Trigonal InGa5ScSb7 from first principles

InGa5ScSb7 was built from InGa5AlAs7 (R3m; itself made from GaAs by substitution) by replacing As by Sb, then replacing Al by Sc.

How was it computed?
Structure relaxed by r2SCAN in our DFT code. Relaxed separately: the hybrid HSE06 (our DFT code) and PBEsol (our DFT code).

Computing times, on virtual CPUs of a shared AMD EPYC server
Method | k-points | One run
r2SCAN (our DFT code) | 6×6×6 | 98 s on 2 CPUs
PBEsol (our DFT code) | 6×6×6 | 2.1 min on 1 CPU
r2SCAN+SOC (our DFT code) | 6×6×6 | 94 s on 8 CPUs
HSE06 (our DFT code) | 4×4×4 | 73 s on 6 CPUs
HSE12s (our DFT code) | 4×4×4 | 1.8 min on 6 CPUs
One run is the wall time to compute the 14-atom cell from scratch, at fixed geometry with those k-points, plus any analysis of its bands, orbitals and charges, which differs between methods. Semilocal runs correct the energies, forces and stresses of HSE06 (our DFT code) and HSE12s (our DFT code) for a coarse k-mesh, and a single run's time leaves them out.

Spin-orbit coupling is left out of the properties listed below, though the crystal holds Sb. The HSE06 k-mesh is coarse, which can put its gap about 0.1 eV off.

What does the calculation predict?
Band gap (eV): r2SCAN gives 0.35, HSE06 gives 0.67, PBEsol gives 0.04
Formation energy (eV/atom): r2SCAN gives −0.261, HSE06 gives −0.275, PBEsol gives −0.122
Volume per atom (Å³): r2SCAN gives 30.72, HSE06 gives 30.76, PBEsol gives 30.26
Harmonic-mean electron mass (m_e): r2SCAN gives 0.049, HSE06 gives 0.059

In r2SCAN the gap is nearly direct; the valence edge is mainly Sb p; the conduction edge is mainly Ga s and Sb s. GAM in the program VASP disagrees on the volume per atom, giving 33.49 Å³.

What is known of its stability?
At 0 K, r2SCAN finds no imaginary vibration at the zone centre, though PBEsol finds a vibration that is very soft or unstable.

Where are the atoms?
data_InGa5ScSb7
_symmetry_space_group_name_H-M 'R3m'
_symmetry_Int_Tables_number 160
_cell_length_a 4.408
_cell_length_b 4.408
_cell_length_c 76.663
_cell_angle_alpha 90
_cell_angle_beta 90
_cell_angle_gamma 120
loop_
_atom_site_label
_atom_site_fract_x
_atom_site_fract_y
_atom_site_fract_z
Sc1 0 0 0.7123
Ga1 0 0 0.9961
Ga2 0 0 0.2837
Ga3 0 0 0.5712
Ga4 0 0 0.8587
Ga5 0 0 0.1462
Sb1 0 0 0.9614
Sb2 0 0 0.249
Sb3 0 0 0.5365
Sb4 0 0 0.8239
Sb5 0 0 0.1116
Sb6 0 0 0.3942
Sb7 0 0 0.6744
In1 0 0 0.4309